Relaxed structures: Cu2GeTe3

In Cu2GeTe3, one Ge atom in 5 was replaced by V or As. All runs used one cell of 30 atoms, in which the atoms and the lattice relaxed.

V substituting for Ge in Cu2GeTe3 (Cm), 1 in 5, spin-polarized, relaxed in r2SCAN:
30
Lattice="6.3383 6.3328 2.9958 6.3383 -6.3328 2.9958 8.4495 0 -5.9881" pbc="T T T"
Te 6.336 0 -4.44
Te 10.554 0 -4.449
Cu 10.557 -2.146 -3.026
Cu 14.782 -2.116 -2.991
Cu 10.557 2.146 -3.026
Cu 14.782 2.116 -2.991
Te 8.446 -2.17 -1.58
Te 12.661 -2.185 -1.59
Te 16.914 -2.179 -1.601
Te 8.446 2.17 -1.58
Te 12.661 2.185 -1.59
Te 16.914 2.179 -1.601
Ge 16.909 0 -0.156
Ge 4.232 0 -0.133
V 8.45 0 -0.138
Ge 12.659 0 -0.141
Cu 8.45 -4.209 -0.035
Cu 12.665 -4.187 -0.016
Cu 8.45 4.209 -0.035
Cu 12.665 4.187 -0.016
Te 6.353 -4.127 1.418
Te 10.554 -4.146 1.409
Te 6.353 4.127 1.418
Te 10.554 4.146 1.409
Te 6.343 0 1.517
Te 10.562 0 1.516
Te 14.786 0 1.531
Cu 10.59 -2.123 2.979
Cu 10.59 2.123 2.979
Ge 12.676 0 5.825

V substituting for Ge in Cu2GeTe3 (Cm), 1 in 5, spin-polarized, relaxed in PBEsol:
30
Lattice="6.319 6.2756 2.9544 6.319 -6.2756 2.9544 8.4215 0 -5.9007" pbc="T T T"
Te 6.323 0 -4.362
Te 10.53 0 -4.368
Cu 10.528 -2.118 -2.968
Cu 10.528 2.118 -2.968
Te 12.63 -2.176 -1.581
Te 16.852 -2.182 -1.579
Te 12.63 2.176 -1.581
Te 16.852 2.182 -1.579
Te 8.42 -2.144 -1.544
Te 8.42 2.144 -1.544
V 8.422 0 -0.162
Ge 4.242 0 -0.124
Ge 12.597 0 -0.117
Ge 16.851 0 -0.14
Cu 8.424 -4.178 -0.02
Cu 12.629 -4.153 -0.013
Cu 8.424 4.178 -0.02
Cu 12.629 4.153 -0.013
Te 6.323 -4.074 1.373
Te 10.528 -4.086 1.375
Te 6.323 4.074 1.373
Te 10.528 4.086 1.375
Te 6.405 0 1.488
Te 10.437 0 1.493
Te 14.731 0 1.534
Cu 10.542 -2.095 2.947
Cu 10.542 2.095 2.947
Cu 6.319 -2.089 2.952
Cu 6.319 2.089 2.952
Ge 12.647 0 5.746

As substituting for Ge in Cu2GeTe3 (Cm), 1 in 5, relaxed in r2SCAN:
30
Lattice="6.5078 6.3078 2.9474 6.5078 -6.3078 2.9474 8.683 0 -5.9078" pbc="T T T"
Te 6.511 0 -4.413
Te 10.789 0 -4.395
Cu 10.854 -2.137 -2.974
Cu 15.156 -2.111 -2.955
Cu 10.854 2.137 -2.974
Cu 15.156 2.111 -2.955
Te 13.009 -2.202 -1.571
Te 17.366 -2.165 -1.641
Te 8.683 -2.136 -1.6
Te 8.683 2.136 -1.6
Te 13.009 2.202 -1.571
Te 17.366 2.165 -1.641
Ge 13.114 0 -0.158
Ge 17.388 0 -0.181
Ge 4.224 0 -0.14
Cu 8.684 -4.166 -0.032
Cu 13.01 -4.214 0.013
As 8.688 0 -0.009
Cu 8.684 4.166 -0.032
Cu 13.01 4.214 0.013
Te 6.534 -4.111 1.363
Te 10.832 -4.13 1.359
Te 6.534 4.111 1.363
Te 10.832 4.13 1.359
Te 6.266 0 1.512
Te 11.083 0 1.507
Te 15.25 0 1.483
Cu 10.883 -2.116 2.941
Cu 10.883 2.116 2.941
Ge 12.999 0 5.733

As substituting for Ge in Cu2GeTe3 (Cm), 1 in 5, relaxed in PBEsol:
30
Lattice="6.462 6.26 2.9163 6.462 -6.26 2.9163 8.6225 0 -5.8467" pbc="T T T"
Te 6.467 0 -4.347
Te 10.726 0 -4.33
Cu 10.78 -2.12 -2.941
Cu 15.056 -2.096 -2.921
Cu 10.78 2.12 -2.941
Cu 15.056 2.096 -2.921
Te 12.919 -2.204 -1.571
Te 17.242 -2.168 -1.633
Te 8.624 -2.138 -1.598
Te 8.624 2.138 -1.598
Te 12.919 2.204 -1.571
Te 17.242 2.168 -1.633
Ge 13.017 0 -0.162
Ge 17.262 0 -0.172
Ge 4.199 0 -0.144
Cu 12.919 -4.181 0.015
Cu 8.621 -4.136 -0.032
As 8.624 0 -0.005
Cu 8.621 4.136 -0.032
Cu 12.919 4.181 0.015
Te 6.486 -4.064 1.334
Te 10.757 -4.079 1.329
Te 6.486 4.064 1.334
Te 10.757 4.079 1.329
Te 6.239 0 1.513
Te 10.989 0 1.509
Te 15.132 0 1.487
Cu 10.8 -2.1 2.915
Cu 10.8 2.1 2.915
Ge 12.91 0 5.677
